Crystal record: Y2Si3Al3 (Pmmm)

This crystal was modelled from Y2Ga3Al3 (Pmmm) by replacing Ga by Si.

Structure relaxed by r2SCAN in a DFT program. Relaxed separately: the hybrid HSE06, PBEsol and the machine-learned potential MACE-MPA-0.

Computing times, on virtual CPUs of a shared AMD EPYC server
Method | k-points | One run
r2SCAN | 9×9×5 | 56 s on 1 CPU
PBEsol | 9×9×5 | 30 s on 1 CPU
r2SCAN+SOC | 9×9×5 | 1.8 min on 1 CPU
HSE12s | 7×7×4 | 58 s on 2 CPUs
HSE06 | 7×7×4 | 59 s on 2 CPUs
MACE-MPA-0 | n/a | under 1 s on 1 CPU
One run is the wall time to compute the 8-atom cell from scratch, at fixed geometry with those k-points, plus any analysis of its bands, orbitals and charges, which differs between methods.

A machine-learned potential finds that this structure, once disturbed, distorts and gains at least 56 meV per atom. HSE06 tends to make a metal's bands too wide and its moments too large, so a GGA is often nearer to measurement. The density of states is a broadened average over interpolated bands, and can be 20% or more from the value at the Fermi level itself. A review of the runs doubts the density of states from HSE12s and HSE06, as the k-mesh, or the interpolation on it, may be too coarse.

data_Y2Si3Al3
_symmetry_space_group_name_H-M 'Pmmm'
_symmetry_Int_Tables_number 47
_cell_length_a 4.193
_cell_length_b 4.336
_cell_length_c 8.101
_cell_angle_alpha 90
_cell_angle_beta 90
_cell_angle_gamma 90
loop_
_atom_site_label
_atom_site_fract_x
_atom_site_fract_y
_atom_site_fract_z
Al1 0 0.5 0.5
Al2 0.5 0.5 0.2463
Si1 0.5 0 0
Si2 0.5 0 0.5
Si3 0 0.5 0
Y1 0 0 0.2425

At 0 K, PBEsol finds it unstable, with imaginary vibration at the zone centre (down to 53i cm⁻¹).

Property | r2SCAN | HSE06 | PBEsol | MACE-MPA-0
Formation energy (eV/atom) | −0.311 | −0.339 | −0.403 | −0.331
Volume per atom (Å³) | 18.41 | 18.35 | 17.95 | 18.40
Bulk modulus (GPa) | n/a | 82 | 85 | 81
Density of states at E_F (states/eV per atom) | 0.38 | 0.41 | 0.41 | n/a
Shear modulus (GPa) | n/a | 44 | n/a | 44
Debye temperature from elasticity (K) | n/a | 422 | n/a | 423
Highest phonon at Γ (cm⁻¹) | n/a | 309 | 309 | 272

It has no band gap in r2SCAN. It has none in HSE12s or HSE06 either.